Relaxed structures: CoCl2

In CoCl2, one Co atom in 12 was replaced by Cu, Ga or Bi. All runs used one cell of 36 atoms, in which the atoms and the lattice relaxed.

CoCl2 (started in C2/m), spin-polarized, relaxed in r2SCAN+rVV10:
{"group": "P-1", "cell": {"a": 3.525, "b": 3.537, "c": 6.055, "alpha": 90.03, "beta": 106.91, "gamma": 119.89}, "sites": [["Cl", "2i", 0.4871, 0.7432, 0.2311], ["Co", "1a", 0, 0, 0]]}

Cu substituting for Co in CoCl2 (C2/m), 1 in 12, spin-polarized, relaxed in rVV10:
{"group": "P-1", "cell": {"a": 9.305, "b": 9.44, "c": 9.949, "alpha": 74.85, "beta": 73.06, "gamma": 65.37}, "sites": [["Cl", "2i", 0.0121, 0.9919, 0.2397], ["Cl", "2i", 0.074, 0.5859, 0.8394], ["Cl", "2i", 0.0927, 0.5773, 0.3287], ["Cl", "2i", 0.1497, 0.17, 0.9239], ["Cl", "2i", 0.1745, 0.1612, 0.4115], ["Cl", "2i", 0.259, 0.7468, 0.4917], ["Cl", "2i", 0.2592, 0.7343, 0.0059], ["Cl", "2i", 0.3236, 0.3319, 0.0909], ["Cl", "2i", 0.342, 0.3289, 0.5785], ["Cl", "2i", 0.4078, 0.9195, 0.1715], ["Cl", "2i", 0.4258, 0.9139, 0.6604], ["Cl", "2i", 0.4921, 0.4998, 0.2587], ["Co", "1h", 0.5, 0.5, 0.5], ["Co", "2i", 0.0882, 0.5828, 0.0824], ["Co", "2i", 0.1656, 0.1657, 0.1677], ["Co", "2i", 0.2522, 0.7463, 0.2457], ["Co", "2i", 0.3331, 0.3311, 0.3348], ["Co", "2i", 0.4166, 0.9162, 0.4158], ["Cu", "1a", 0, 0, 0]]}

Cu substituting for Co in CoCl2 (C2/m), 1 in 12, spin-polarized, relaxed in r2SCAN+rVV10 (doubtful):
{"group": "P-1", "cell": {"a": 9.284, "b": 9.334, "c": 9.905, "alpha": 74.8, "beta": 74.18, "gamma": 65.45}, "sites": [["Cl", "2i", 0.0113, 0.9928, 0.2343], ["Cl", "2i", 0.0708, 0.5865, 0.8414], ["Cl", "2i", 0.0968, 0.5762, 0.3257], ["Cl", "2i", 0.1475, 0.1664, 0.9253], ["Cl", "2i", 0.1766, 0.1608, 0.4093], ["Cl", "2i", 0.2557, 0.7364, 0.0069], ["Cl", "2i", 0.2606, 0.7466, 0.4892], ["Cl", "2i", 0.3232, 0.3309, 0.0914], ["Cl", "2i", 0.3446, 0.3285, 0.5766], ["Cl", "2i", 0.4047, 0.9202, 0.1731], ["Cl", "2i", 0.4281, 0.9136, 0.6584], ["Cl", "2i", 0.4917, 0.4993, 0.2598], ["Co", "1h", 0.5, 0.5, 0.5], ["Co", "2i", 0.0908, 0.5806, 0.0813], ["Co", "2i", 0.1652, 0.1653, 0.167], ["Co", "2i", 0.2551, 0.7447, 0.2451], ["Co", "2i", 0.3339, 0.3308, 0.3339], ["Co", "2i", 0.4164, 0.9162, 0.4158], ["Cu", "1a", 0, 0, 0]]}
